Relaxed structures: FeCoNi3

Films of FeCoNi3 with (110) faces were cut to different thicknesses. Each has the bulk's composition, and bare surfaces. The in-plane lattice was held at the bulk's, and all atoms relaxed.

FeCoNi3 (I4mm), spin-polarized, relaxed in PBEsol:
{"group": "I4mm", "cell": {"a": 2.451, "c": 17.548}, "sites": [["Co", "2a", 0, 0, 0.3973], ["Fe", "2a", 0, 0, 0.0007], ["Ni", "2a", 0, 0, 0.2008], ["Ni", "2a", 0, 0, 0.601], ["Ni", "2a", 0, 0, 0.8002]]}

FeCoNi3 (I4mm), spin-polarized, relaxed in r2SCAN+rVV10:
{"group": "I4mm", "cell": {"a": 2.457, "c": 17.753}, "sites": [["Co", "2a", 0, 0, 0.3957], ["Fe", "2a", 0, 0, 0.0018], ["Ni", "2a", 0, 0, 0.2007], ["Ni", "2a", 0, 0, 0.6029], ["Ni", "2a", 0, 0, 0.7989]]}

The (110) surface of FeCoNi3 (I4mm), 3.5 Å film, spin-polarized, relaxed in r2SCAN:
10
Lattice="9.0783 0.0161 0 -0.6755 3.4202 0 0 0 14.7329" pbc="T T F"
Fe 8.717 1.722 6.358
Co 1.703 0.336 6.553
Ni 5.275 1.042 6.612
Ni 3.124 2.394 6.587
Ni 6.727 3.105 6.578
Ni 3.462 0.684 8.146
Ni 4.938 2.752 8.12
Ni 7.065 1.395 8.155
Co 1.365 2.046 8.18
Fe 8.379 3.432 8.375

The (110) surface of FeCoNi3 (I4mm), 3.5 Å film, spin-polarized, relaxed in PBEsol:
10
Lattice="8.9436 0 0 -0.6715 3.4001 0 0 0 14.7329" pbc="T T F"
Fe -0.334 1.7 6.43
Co 1.675 0.331 6.602
Ni 5.184 1.024 6.567
Ni 3.103 2.379 6.582
Ni 6.581 3.066 6.579
Co 1.339 2.031 8.131
Ni 3.439 0.679 8.151
Ni 6.917 1.366 8.154
Ni 4.848 2.724 8.166
Fe 0.001 0 8.303

The (110) surface of FeCoNi3 (I4mm), 3.5 Å film, spin-polarized, relaxed in r2SCAN+rVV10:
10
Lattice="9.0439 0.0151 0 -0.6733 3.4091 0 0 0 14.7329" pbc="T T F"
Fe 8.683 1.715 6.358
Co 1.702 0.336 6.552
Ni 5.253 1.037 6.606
Ni 3.116 2.386 6.582
Ni 6.695 3.093 6.578
Ni 4.916 2.742 8.127
Ni 3.452 0.682 8.151
Ni 7.032 1.389 8.155
Co 1.365 2.041 8.181
Fe 8.347 3.42 8.375

The (110) surface of FeCoNi3 (I4mm), 5.2 Å film, spin-polarized, relaxed in r2SCAN:
15
Lattice="9.0783 0.0161 0 -0.6755 3.4202 0 0 0 16.4658" pbc="T T F"
Fe 8.686 1.715 6.422
Ni 5.255 1.038 6.531
Ni 3.168 2.403 6.54
Ni 6.64 3.088 6.543
Co 1.765 0.349 6.554
Ni 3.542 0.7 8.233
Ni 6.949 1.372 8.233
Co 1.486 2.07 8.233
Ni 4.909 2.746 8.233
Fe 8.388 3.433 8.233
Co 1.765 0.349 9.912
Ni 5.255 1.038 9.935
Ni 3.168 2.403 9.926
Ni 6.64 3.088 9.923
Fe 8.686 1.715 10.044

The (110) surface of FeCoNi3 (I4mm), 5.2 Å film, spin-polarized, relaxed in PBEsol:
15
Lattice="8.9436 0 0 -0.6715 3.4001 0 0 0 16.4658" pbc="T T F"
Fe -0.323 1.703 6.452
Co 1.704 0.337 6.569
Ni 5.161 1.019 6.562
Ni 3.113 2.381 6.551
Ni 6.537 3.057 6.56
Ni 3.429 0.677 8.233
Ni 6.902 1.363 8.233
Co 1.428 2.048 8.233
Ni 4.828 2.72 8.233
Fe 8.259 3.398 8.233
Co 1.704 0.337 9.896
Ni 5.161 1.019 9.903
Ni 3.113 2.381 9.915
Ni 6.537 3.057 9.906
Fe -0.323 1.703 10.014

The (110) surface of FeCoNi3 (I4mm), 5.2 Å film, spin-polarized, relaxed in r2SCAN+rVV10:
15
Lattice="9.0439 0.0151 0 -0.6733 3.4091 0 0 0 16.4658" pbc="T T F"
Fe 8.654 1.709 6.414
Ni 5.234 1.034 6.532
Ni 3.157 2.395 6.54
Ni 6.613 3.077 6.545
Co 1.759 0.347 6.552
Ni 3.528 0.697 8.233
Ni 6.924 1.367 8.233
Co 1.477 2.063 8.233
Ni 4.891 2.737 8.233
Fe 8.356 3.421 8.233
Co 1.759 0.347 9.914
Ni 5.234 1.034 9.934
Ni 3.157 2.395 9.926
Ni 6.613 3.077 9.921
Fe 8.654 1.709 10.051

The (110) surface of FeCoNi3 (I4mm), 6.9 Å film, spin-polarized, relaxed in r2SCAN:
20
Lattice="9.0783 0.0161 0 -0.6755 3.4202 0 0 0 18.1986" pbc="T T F"
Fe 8.678 1.714 6.397
Ni 3.178 2.405 6.546
Co 1.728 0.341 6.575
Ni 5.254 1.038 6.552
Ni 6.622 3.085 6.55
Ni 3.532 0.697 8.2
Ni 6.972 1.377 8.205
Co 1.49 2.071 8.227
Ni 4.915 2.748 8.213
Fe 8.386 3.433 8.214
Co 1.827 0.361 9.971
Ni 5.253 1.037 9.986
Fe 8.724 1.723 9.985
Ni 3.194 2.408 9.998
Ni 6.634 3.087 9.994
Ni 6.959 1.374 11.649
Co 1.391 2.051 11.624
Ni 4.917 2.748 11.646
Ni 3.516 0.694 11.653
Fe 8.34 3.424 11.802

The (110) surface of FeCoNi3 (I4mm), 6.9 Å film, spin-polarized, relaxed in PBEsol:
20
Lattice="8.9436 0 0 -0.6715 3.4001 0 0 0 18.1986" pbc="T T F"
Fe -0.327 1.702 6.45
Co 1.704 0.336 6.597
Ni 5.161 1.019 6.554
Ni 3.11 2.381 6.561
Ni 6.529 3.056 6.567
Ni 3.445 0.68 8.225
Ni 6.889 1.361 8.213
Co 1.428 2.048 8.215
Ni 4.828 2.72 8.225
Fe 8.257 3.397 8.222
Co 1.764 0.348 9.983
Ni 5.164 1.02 9.974
Fe 8.592 1.697 9.976
Ni 3.109 2.38 9.973
Ni 6.554 3.061 9.985
Ni 3.446 0.681 11.637
Ni 6.865 1.356 11.632
Co 1.368 2.037 11.601
Ni 4.825 2.719 11.644
Fe 0.009 0.002 11.748

The (110) surface of FeCoNi3 (I4mm), 6.9 Å film, spin-polarized, relaxed in r2SCAN+rVV10:
20
Lattice="9.0439 0.0151 0 -0.6733 3.4091 0 0 0 18.1986" pbc="T T F"
Fe 8.645 1.707 6.392
Ni 3.167 2.397 6.547
Co 1.725 0.341 6.573
Ni 5.234 1.034 6.554
Ni 6.596 3.074 6.552
Ni 3.517 0.695 8.204
Ni 6.945 1.372 8.208
Co 1.482 2.064 8.227
Ni 4.895 2.738 8.216
Fe 8.354 3.421 8.215
Co 1.818 0.359 9.971
Ni 5.232 1.033 9.982
Fe 8.691 1.716 9.984
Ni 3.18 2.399 9.994
Ni 6.609 3.076 9.991
Ni 6.932 1.369 11.646
Co 1.388 2.045 11.625
Ni 4.897 2.738 11.645
Ni 3.504 0.692 11.651
Fe 8.309 3.412 11.807
